Relaxed structures: Ti2TaMoNb2C6

Biaxial strain was applied to Ti2TaMoNb2C6 in the (001) plane. Positive strain is tensile. Indices refer to the conventional cell of the ordered crystal (C2). The atoms and the rest of the lattice relaxed, so that the only stress is the imposed one.

Ti2TaMoNb2C6 (C2), relaxed in PBEsol:
{"group": "C2", "cell": {"a": 5.359, "b": 9.287, "c": 5.36, "beta": 109.47}, "sites": [["C", "4c", 0.2499, 0.1703, 0.2491], ["C", "4c", 0.2499, 0.4954, 0.2519], ["C", "4c", 0.2499, 0.8345, 0.2483], ["Mo", "2a", 0, 0.9998, 0], ["Nb", "2a", 0, 0.668, 0], ["Nb", "2b", 0, 0.1668, 0.5], ["Ta", "2b", 0, 0.499, 0.5], ["Ti", "2a", 0, 0.3335, 0], ["Ti", "2b", 0, 0.8324, 0.5]]}

Ti2TaMoNb2C6 (C2), relaxed in r2SCAN+rVV10+SOC:
{"group": "C2", "cell": {"a": 5.386, "b": 9.337, "c": 5.387, "beta": 109.44}, "sites": [["C", "4c", 0.2488, 0.4956, 0.2528], ["C", "4c", 0.2492, 0.6703, 0.7503], ["C", "4c", 0.2492, 0.3344, 0.7512], ["Mo", "2a", 0, 0.9994, 0], ["Nb", "2a", 0, 0.6685, 0], ["Nb", "2b", 0, 0.1667, 0.5], ["Ta", "2b", 0, 0.4986, 0.5], ["Ti", "2a", 0, 0.3337, 0], ["Ti", "2b", 0, 0.8326, 0.5]]}

Ti2TaMoNb2C6 (C2), -0.5% biaxial strain in the (001) plane, relaxed in r2SCAN:
{"group": "C2", "cell": {"a": 5.368, "b": 9.306, "c": 5.408, "beta": 109.3}, "sites": [["C", "4c", 0.2489, 0.4956, 0.2528], ["C", "4c", 0.2492, 0.6703, 0.7502], ["C", "4c", 0.2492, 0.3343, 0.7512], ["Mo", "2a", 0, 0.9994, 0], ["Nb", "2a", 0, 0.6685, 0], ["Nb", "2b", 0, 0.1669, 0.5], ["Ta", "2b", 0, 0.4986, 0.5], ["Ti", "2a", 0, 0.3337, 0], ["Ti", "2b", 0, 0.8324, 0.5]]}

Ti2TaMoNb2C6 (C2), -0.5% biaxial strain in the (001) plane, relaxed in PBEsol:
{"group": "C2", "cell": {"a": 5.332, "b": 9.241, "c": 5.373, "beta": 109.32}, "sites": [["C", "4c", 0.2499, 0.1704, 0.2491], ["C", "4c", 0.2499, 0.8345, 0.2483], ["C", "4c", 0.25, 0.4954, 0.2518], ["Mo", "2a", 0, 0.9999, 0], ["Nb", "2a", 0, 0.6679, 0], ["Nb", "2b", 0, 0.1669, 0.5], ["Ta", "2b", 0, 0.4991, 0.5], ["Ti", "2a", 0, 0.3335, 0], ["Ti", "2b", 0, 0.8323, 0.5]]}

Ti2TaMoNb2C6 (C2), -0.5% biaxial strain in the (001) plane, relaxed in r2SCAN+rVV10+SOC:
{"group": "C2", "cell": {"a": 5.359, "b": 9.29, "c": 5.399, "beta": 109.3}, "sites": [["C", "4c", 0.2489, 0.4955, 0.2528], ["C", "4c", 0.2492, 0.3344, 0.7512], ["C", "4c", 0.2492, 0.6704, 0.7502], ["Mo", "2a", 0, 0.9994, 0], ["Nb", "2a", 0, 0.6684, 0], ["Nb", "2b", 0, 0.1669, 0.5], ["Ta", "2b", 0, 0.4987, 0.5], ["Ti", "2a", 0, 0.3337, 0], ["Ti", "2b", 0, 0.8324, 0.5]]}

Ti2TaMoNb2C6 (C2), -0.5% biaxial strain in the (001) plane, relaxed in HSE06:
{"group": "C2", "cell": {"a": 5.335, "b": 9.254, "c": 5.376, "beta": 109.3}, "sites": [["C", "4c", 0.249, 0.4951, 0.2529], ["C", "4c", 0.2495, 0.3338, 0.7517], ["C", "4c", 0.2495, 0.6713, 0.7505], ["Mo", "2a", 0, 0.9999, 0], ["Nb", "2a", 0, 0.6683, 0], ["Nb", "2b", 0, 0.1666, 0.5], ["Ta", "2b", 0, 0.4985, 0.5], ["Ti", "2a", 0, 0.3341, 0], ["Ti", "2b", 0, 0.832, 0.5]]}

Ti2TaMoNb2C6 (C2), -1% biaxial strain in the (001) plane, relaxed in r2SCAN:
{"group": "C2", "cell": {"a": 5.341, "b": 9.259, "c": 5.42, "beta": 109.16}, "sites": [["C", "4c", 0.249, 0.4955, 0.2528], ["C", "4c", 0.2492, 0.3343, 0.7512], ["C", "4c", 0.2493, 0.6704, 0.7502], ["Mo", "2a", 0, 0.9994, 0], ["Nb", "2a", 0, 0.6684, 0], ["Nb", "2b", 0, 0.167, 0.5], ["Ta", "2b", 0, 0.4987, 0.5], ["Ti", "2a", 0, 0.3336, 0], ["Ti", "2b", 0, 0.8323, 0.5]]}

Ti2TaMoNb2C6 (C2), -1% biaxial strain in the (001) plane, relaxed in PBEsol:
{"group": "C2", "cell": {"a": 5.306, "b": 9.195, "c": 5.386, "beta": 109.18}, "sites": [["C", "4c", 0.2499, 0.1705, 0.2492], ["C", "4c", 0.2499, 0.8345, 0.2484], ["C", "4c", 0.25, 0.9953, 0.7482], ["Mo", "2a", 0, 0.9999, 0], ["Nb", "2a", 0, 0.6679, 0], ["Nb", "2b", 0, 0.167, 0.5], ["Ta", "2b", 0, 0.4991, 0.5], ["Ti", "2a", 0, 0.3334, 0], ["Ti", "2b", 0, 0.8322, 0.5]]}

Ti2TaMoNb2C6 (C2), -1% biaxial strain in the (001) plane, relaxed in r2SCAN+rVV10+SOC:
{"group": "C2", "cell": {"a": 5.332, "b": 9.243, "c": 5.412, "beta": 109.16}, "sites": [["C", "4c", 0.249, 0.4954, 0.2528], ["C", "4c", 0.2492, 0.3344, 0.7511], ["C", "4c", 0.2493, 0.6704, 0.7502], ["Mo", "2a", 0, 0.9995, 0], ["Nb", "2a", 0, 0.6683, 0], ["Nb", "2b", 0, 0.167, 0.5], ["Ta", "2b", 0, 0.4988, 0.5], ["Ti", "2a", 0, 0.3337, 0], ["Ti", "2b", 0, 0.8323, 0.5]]}

Ti2TaMoNb2C6 (C2), -1% biaxial strain in the (001) plane, relaxed in HSE06:
{"group": "C2", "cell": {"a": 5.308, "b": 9.208, "c": 5.388, "beta": 109.16}, "sites": [["C", "4c", 0.2492, 0.4951, 0.2529], ["C", "4c", 0.2495, 0.3338, 0.7516], ["C", "4c", 0.2495, 0.6714, 0.7505], ["Mo", "2a", 0, 0.0001, 0], ["Nb", "2a", 0, 0.6682, 0], ["Nb", "2b", 0, 0.1666, 0.5], ["Ta", "2b", 0, 0.4986, 0.5], ["Ti", "2a", 0, 0.3341, 0], ["Ti", "2b", 0, 0.8319, 0.5]]}

Ti2TaMoNb2C6 (C2), -1.5% biaxial strain in the (001) plane, relaxed in r2SCAN:
{"group": "C2", "cell": {"a": 5.314, "b": 9.213, "c": 5.433, "beta": 109.01}, "sites": [["C", "4c", 0.2492, 0.4955, 0.2527], ["C", "4c", 0.2493, 0.3343, 0.7511], ["C", "4c", 0.2493, 0.6705, 0.7502], ["Mo", "2a", 0, 0.9994, 0], ["Nb", "2a", 0, 0.6684, 0], ["Nb", "2b", 0, 0.1671, 0.5], ["Ta", "2b", 0, 0.4988, 0.5], ["Ti", "2a", 0, 0.3336, 0], ["Ti", "2b", 0, 0.8322, 0.5]]}

Ti2TaMoNb2C6 (C2), -1.5% biaxial strain in the (001) plane, relaxed in PBEsol:
{"group": "C2", "cell": {"a": 5.279, "b": 9.148, "c": 5.4, "beta": 109.03}, "sites": [["C", "4c", 0.2498, 0.1706, 0.2492], ["C", "4c", 0.2499, 0.9952, 0.7483], ["C", "4c", 0.2499, 0.8345, 0.2484], ["Mo", "2a", 0, 0.9999, 0], ["Nb", "2a", 0, 0.6678, 0], ["Nb", "2b", 0, 0.1671, 0.5], ["Ta", "2b", 0, 0.4992, 0.5], ["Ti", "2a", 0, 0.3334, 0], ["Ti", "2b", 0, 0.8321, 0.5]]}

Ti2TaMoNb2C6 (C2), -1.5% biaxial strain in the (001) plane, relaxed in r2SCAN+rVV10+SOC:
{"group": "C2", "cell": {"a": 5.305, "b": 9.197, "c": 5.424, "beta": 109.02}, "sites": [["C", "4c", 0.2491, 0.4954, 0.2527], ["C", "4c", 0.2492, 0.3344, 0.7511], ["C", "4c", 0.2493, 0.6705, 0.7501], ["Mo", "2a", 0, 0.9995, 0], ["Nb", "2a", 0, 0.6682, 0], ["Nb", "2b", 0, 0.1671, 0.5], ["Ta", "2b", 0, 0.4988, 0.5], ["Ti", "2a", 0, 0.3336, 0], ["Ti", "2b", 0, 0.8322, 0.5]]}

Ti2TaMoNb2C6 (C2), -1.5% biaxial strain in the (001) plane, relaxed in HSE06:
{"group": "C2", "cell": {"a": 5.282, "b": 9.161, "c": 5.4, "beta": 109.02}, "sites": [["C", "4c", 0.2493, 0.495, 0.2529], ["C", "4c", 0.2495, 0.3338, 0.7516], ["C", "4c", 0.2495, 0.6715, 0.7504], ["Mo", "2a", 0, 0.0002, 0], ["Nb", "2a", 0, 0.6681, 0], ["Nb", "2b", 0, 0.1667, 0.5], ["Ta", "2b", 0, 0.4987, 0.5], ["Ti", "2a", 0, 0.3341, 0], ["Ti", "2b", 0, 0.8318, 0.5]]}

Ti2TaMoNb2C6 (C2), -1.5% biaxial strain in the (001) plane, other dimensions held, relaxed in r2SCAN:
{"group": "C2", "cell": {"a": 5.314, "b": 9.213, "c": 5.387, "beta": 109.17}, "sites": [["C", "4c", 0.2492, 0.4953, 0.2526], ["C", "4c", 0.2494, 0.3343, 0.7512], ["C", "4c", 0.2494, 0.6706, 0.7503], ["Mo", "2a", 0, 0.9996, 0], ["Nb", "2a", 0, 0.6683, 0], ["Nb", "2b", 0, 0.1669, 0.5], ["Ta", "2b", 0, 0.4988, 0.5], ["Ti", "2a", 0, 0.3336, 0], ["Ti", "2b", 0, 0.8323, 0.5]]}

Ti2TaMoNb2C6 (C2), -1.5% biaxial strain in the (001) plane, other dimensions held, relaxed in PBEsol:
{"group": "C2", "cell": {"a": 5.279, "b": 9.148, "c": 5.351, "beta": 109.2}, "sites": [["C", "4c", 0.2498, 0.1707, 0.2491], ["C", "4c", 0.2498, 0.8345, 0.2483], ["C", "4c", 0.2498, 0.995, 0.7484], ["Mo", "2a", 0, 0.0001, 0], ["Nb", "2a", 0, 0.6677, 0], ["Nb", "2b", 0, 0.1669, 0.5], ["Ta", "2b", 0, 0.4993, 0.5], ["Ti", "2a", 0, 0.3334, 0], ["Ti", "2b", 0, 0.8322, 0.5]]}

Ti2TaMoNb2C6 (C2), -1.5% biaxial strain in the (001) plane, other dimensions held, relaxed in r2SCAN+rVV10+SOC:
{"group": "C2", "cell": {"a": 5.305, "b": 9.197, "c": 5.378, "beta": 109.17}, "sites": [["C", "4c", 0.2492, 0.4952, 0.2526], ["C", "4c", 0.2494, 0.3344, 0.7512], ["C", "4c", 0.2494, 0.6707, 0.7503], ["Mo", "2a", 0, 0.9997, 0], ["Nb", "2a", 0, 0.6681, 0], ["Nb", "2b", 0, 0.1669, 0.5], ["Ta", "2b", 0, 0.4989, 0.5], ["Ti", "2a", 0, 0.3336, 0], ["Ti", "2b", 0, 0.8323, 0.5]]}

Ti2TaMoNb2C6 (C2), -1.5% biaxial strain in the (001) plane, other dimensions held, relaxed in HSE06:
{"group": "C2", "cell": {"a": 5.282, "b": 9.161, "c": 5.356, "beta": 109.17}, "sites": [["C", "4c", 0.2493, 0.4949, 0.2527], ["C", "4c", 0.2496, 0.6716, 0.7505], ["C", "4c", 0.2496, 0.3339, 0.7517], ["Mo", "2a", 0, 0.0003, 0], ["Nb", "2a", 0, 0.668, 0], ["Nb", "2b", 0, 0.1666, 0.5], ["Ta", "2b", 0, 0.4987, 0.5], ["Ti", "2a", 0, 0.334, 0], ["Ti", "2b", 0, 0.8319, 0.5]]}
